Relaxed structures: IrCu8

One point defect at a time was put into IrCu8: Ir-on-Cu antisite (next to 11 Cu and 1 Ir); C interstitial. The perfect cell has 27 atoms. Its lattice was held, and the atoms relaxed.

A neutral Ir-on-Cu antisite (next to 11 Cu and 1 Ir) in IrCu8 (I4/mmm), 27-atom cell, relaxed in r2SCAN (VASP):
{"group": "Imm2", "cell": {"a": 7.636, "b": 10.99, "c": 7.636}, "sites": [["Cu", "2a", 0, 0, 0.3319], ["Cu", "4c", 0.1619, 0.5, 0.5023], ["Cu", "4c", 0.164, 0.5, 0.169], ["Cu", "4c", 0.168, 0.5, 0.8326], ["Cu", "4d", 0, 0.3335, 0.3371], ["Cu", "4d", 0, 0.3342, 0.6645], ["Cu", "8e", 0.1645, 0.1682, 0.498], ["Cu", "8e", 0.1694, 0.1652, 0.1691], ["Cu", "8e", 0.1724, 0.1682, 0.831], ["Ir", "2a", 0, 0, 0.663], ["Ir", "2a", 0, 0, 0.9993], ["Ir", "4d", 0, 0.3314, 0.0014]]}

A neutral Ir-on-Cu antisite (next to 11 Cu and 1 Ir) in IrCu8 (I4/mmm), 27-atom cell, relaxed in PBEsol (VASP):
{"group": "Imm2", "cell": {"a": 7.613, "b": 10.927, "c": 7.613}, "sites": [["Cu", "2a", 0, 0, 0.3322], ["Cu", "4c", 0.1622, 0.5, 0.5018], ["Cu", "4c", 0.1643, 0.5, 0.1688], ["Cu", "4c", 0.168, 0.5, 0.8323], ["Cu", "4d", 0, 0.3333, 0.3367], ["Cu", "4d", 0, 0.3341, 0.6645], ["Cu", "8e", 0.1648, 0.1679, 0.4983], ["Cu", "8e", 0.1692, 0.1653, 0.1689], ["Cu", "8e", 0.1722, 0.1682, 0.8313], ["Ir", "2a", 0, 0, 0.6637], ["Ir", "2a", 0, 0, 0.9993], ["Ir", "4d", 0, 0.3316, 0.0012]]}

A neutral C interstitial in IrCu8 (I4/mmm), 27-atom cell, relaxed in r2SCAN (VASP):
{"group": "I4/mmm", "cell": {"a": 7.636, "c": 10.99}, "sites": [["C", "2a", 0, 0, 0], ["Cu", "8h", 0.1819, 0.1819, 0], ["Cu", "8j", 0, 0.3366, 0.5], ["Cu", "16m", 0.1697, 0.1697, 0.3331], ["Cu", "16n", 0, 0.339, 0.1677], ["Ir", "2b", 0, 0, 0.5], ["Ir", "4e", 0, 0, 0.1716]]}

A neutral C interstitial in IrCu8 (I4/mmm), 27-atom cell, relaxed in PBEsol (VASP):
{"group": "I4/mmm", "cell": {"a": 7.613, "c": 10.927}, "sites": [["C", "2a", 0, 0, 0], ["Cu", "8h", 0.181, 0.181, 0], ["Cu", "8j", 0, 0.3364, 0.5], ["Cu", "16m", 0.1698, 0.1698, 0.3333], ["Cu", "16n", 0, 0.3387, 0.1676], ["Ir", "2b", 0, 0, 0.5], ["Ir", "4e", 0, 0, 0.1727]]}
